Relaxed structures: PdCdF6

In PdCdF6, every Cd atom was replaced by Mg or Zn. Each began in the structure of PdCdF6, and the atoms and the lattice relaxed within its symmetry.

PdCdF6 (R-3), relaxed in PBEsol (VASP):
{"group": "R-3", "cell": {"a": 5.111, "c": 14.388}, "sites": [["Cd", "3b", 0, 0, 0.5], ["F", "18f", 0.0129, 0.3108, 0.9222], ["Pd", "3a", 0, 0, 0]]}

PdMgF6 (R-3), relaxed in PBEsol (VASP):
{"group": "R-3", "cell": {"a": 4.978, "c": 13.503}, "sites": [["F", "18f", 0.0097, 0.6443, 0.7489], ["Mg", "3b", 0, 0, 0.5], ["Pd", "3a", 0, 0, 0]]}

PdZnF6 (R-3), relaxed in PBEsol (VASP):
{"group": "R-3", "cell": {"a": 4.977, "c": 13.605}, "sites": [["F", "18f", 0.0112, 0.3601, 0.7486], ["Pd", "3a", 0, 0, 0], ["Zn", "3b", 0, 0, 0.5]]}

PdZnF6 (R-3), held on the lattice of PdCdF6, relaxed in PBEsol (VASP):
{"group": "R-3", "cell": {"a": 5.11, "c": 14.39}, "sites": [["F", "18f", 0.0082, 0.6184, 0.747], ["Pd", "3a", 0, 0, 0], ["Zn", "3b", 0, 0, 0.5]]}

PdZnF6 (R-3), held on the lattice of PdCdF6, relaxed in LDA (Quantum ESPRESSO):
{"group": "R-3", "cell": {"a": 4.927, "c": 14.32}, "sites": [["F", "18f", 0.006, 0.373, 0.7476], ["Pd", "3a", 0, 0, 0], ["Zn", "3b", 0, 0, 0.5]]}
